Relaxed structures: Ba3YHf2O9

The amount of K in Ba3YHf2O9 was varied, by putting it in place of one Ba atom (site 1 of 2) in cells of 45 and 30 atoms. In each cell the atoms and the lattice relaxed.

Ba3YHf2O9 (P-3m1), relaxed in HSE06:
{"group": "P-3m1", "cell": {"a": 6.014, "c": 7.381}, "sites": [["Ba", "1a", 0, 0, 0], ["Ba", "2d", "1/3", "2/3", 0.3341], ["Hf", "2d", "1/3", "2/3", 0.8369], ["O", "3e", 0, 0.5, 0], ["O", "6i", 0.1726, 0.3452, 0.6766], ["Y", "1b", 0, 0, 0.5]]}

Ba3YHf2O9 (P-3m1), relaxed in HSE12s:
{"group": "P-3m1", "cell": {"a": 5.995, "c": 7.357}, "sites": [["Ba", "1a", 0, 0, 0], ["Ba", "2d", "1/3", "2/3", 0.3347], ["Hf", "2d", "1/3", "2/3", 0.8372], ["O", "3e", 0, 0.5, 0], ["O", "6i", 0.1726, 0.3453, 0.6766], ["Y", "1b", 0, 0, 0.5]]}

K substituting for Ba (site 1 of 2) in Ba3YHf2O9 (P-3m1), 11.1% K, relaxed in r2SCAN:
{"group": "R-3", "cell": {"a": 10.428, "c": 22.107}, "sites": [["Ba", "6c", 0, 0, 0.3329], ["Ba", "18f", 0.0006, 0.3326, 0.2219], ["Hf", "18f", 0.0004, 0.6685, 0.9462], ["K", "3a", 0, 0, 0], ["O", "9e", 0, 0.5, 0], ["O", "18f", 0.0037, 0.8227, 0.8885], ["O", "18f", 0.004, 0.175, 0.4411], ["O", "18f", 0.0049, 0.832, 0.2269], ["O", "18f", 0.0053, 0.5028, 0.3331], ["Y", "3b", 0, 0, 0.5], ["Y", "6c", 0, 0, 0.1655]]}

K substituting for Ba (site 1 of 2) in Ba3YHf2O9 (P-3m1), 11.1% K, relaxed in PBEsol:
{"group": "R-3", "cell": {"a": 10.371, "c": 21.968}, "sites": [["Ba", "6c", 0, 0, 0.3327], ["Ba", "18f", 0.0017, 0.3374, 0.8884], ["Hf", "18f", 0.0005, 0.6686, 0.9462], ["K", "3a", 0, 0, 0], ["O", "9e", 0, 0.5, 0], ["O", "18f", 0.006, 0.5029, 0.3327], ["O", "18f", 0.0064, 0.1762, 0.4415], ["O", "18f", 0.0075, 0.823, 0.8871], ["O", "18f", 0.0083, 0.8358, 0.2278], ["Y", "3b", 0, 0, 0.5], ["Y", "6c", 0, 0, 0.1653]]}

K substituting for Ba (site 1 of 2) in Ba3YHf2O9 (P-3m1), 11.1% K, relaxed in HSE06:
{"group": "R-3", "cell": {"a": 10.424, "c": 22.095}, "sites": [["Ba", "6c", 0, 0, 0.333], ["Ba", "18f", 0.0005, 0.3349, 0.8886], ["Hf", "18f", 0.0002, 0.6684, 0.946], ["K", "3a", 0, 0, 0], ["O", "9e", 0, 0.5, 0], ["O", "18f", 0.0039, 0.1749, 0.4413], ["O", "18f", 0.0044, 0.8231, 0.8882], ["O", "18f", 0.0052, 0.8326, 0.227], ["O", "18f", 0.0055, 0.503, 0.3331], ["Y", "3b", 0, 0, 0.5], ["Y", "6c", 0, 0, 0.1656]]}

K substituting for Ba (site 1 of 2) in Ba3YHf2O9 (P-3m1), 16.7% K, relaxed in r2SCAN:
{"group": "P-3m1", "cell": {"a": 6.02, "c": 14.736}, "sites": [["Ba", "1b", 0, 0, 0.5], ["Ba", "2d", "1/3", "2/3", 0.1643], ["Ba", "2d", "1/3", "2/3", 0.6687], ["Hf", "2d", "1/3", "2/3", 0.4184], ["Hf", "2d", "1/3", "2/3", 0.9206], ["K", "1a", 0, 0, 0], ["O", "3e", 0, 0.5, 0], ["O", "3f", 0, 0.5, 0.5], ["O", "6i", 0.1723, 0.3445, 0.3387], ["O", "6i", 0.1768, 0.3537, 0.835], ["Y", "2c", 0, 0, 0.248]]}

K substituting for Ba (site 1 of 2) in Ba3YHf2O9 (P-3m1), 16.7% K, relaxed in PBEsol:
{"group": "P-3m1", "cell": {"a": 5.988, "c": 14.649}, "sites": [["Ba", "1b", 0, 0, 0.5], ["Ba", "2d", "1/3", "2/3", 0.1645], ["Ba", "2d", "1/3", "2/3", 0.6695], ["Hf", "2d", "1/3", "2/3", 0.4185], ["Hf", "2d", "1/3", "2/3", 0.9205], ["K", "1a", 0, 0, 0], ["O", "3e", 0, 0.5, 0], ["O", "3f", 0, 0.5, 0.5], ["O", "6i", 0.1718, 0.3435, 0.3386], ["O", "6i", 0.177, 0.3541, 0.8341], ["Y", "2c", 0, 0, 0.2482]]}

K substituting for Ba (site 1 of 2) in Ba3YHf2O9 (P-3m1), 16.7% K, relaxed in HSE06:
{"group": "P-3m1", "cell": {"a": 6.019, "c": 14.726}, "sites": [["Ba", "1b", 0, 0, 0.5], ["Ba", "2d", "1/3", "2/3", 0.1643], ["Ba", "2d", "1/3", "2/3", 0.6681], ["Hf", "2d", "1/3", "2/3", 0.4182], ["Hf", "2d", "1/3", "2/3", 0.9198], ["K", "1a", 0, 0, 0], ["O", "3e", 0, 0.5, 0], ["O", "3f", 0, 0.5, 0.5], ["O", "6i", 0.1721, 0.3443, 0.3384], ["O", "6i", 0.1765, 0.3531, 0.8349], ["Y", "2c", 0, 0, 0.2484]]}

K substituting for Ba (site 1 of 2) in Ba3YHf2O9 (P-3m1), 16.7% K, relaxed in HSE12s:
{"group": "P-3m1", "cell": {"a": 5.999, "c": 14.681}, "sites": [["Ba", "1b", 0, 0, 0.5], ["Ba", "2d", "1/3", "2/3", 0.1646], ["Ba", "2d", "1/3", "2/3", 0.6682], ["Hf", "2d", "1/3", "2/3", 0.4183], ["Hf", "2d", "1/3", "2/3", 0.9201], ["K", "1a", 0, 0, 0], ["O", "3e", 0, 0.5, 0], ["O", "3f", 0, 0.5, 0.5], ["O", "6i", 0.1722, 0.3444, 0.3385], ["O", "6i", 0.1766, 0.3533, 0.8349], ["Y", "2c", 0, 0, 0.2485]]}
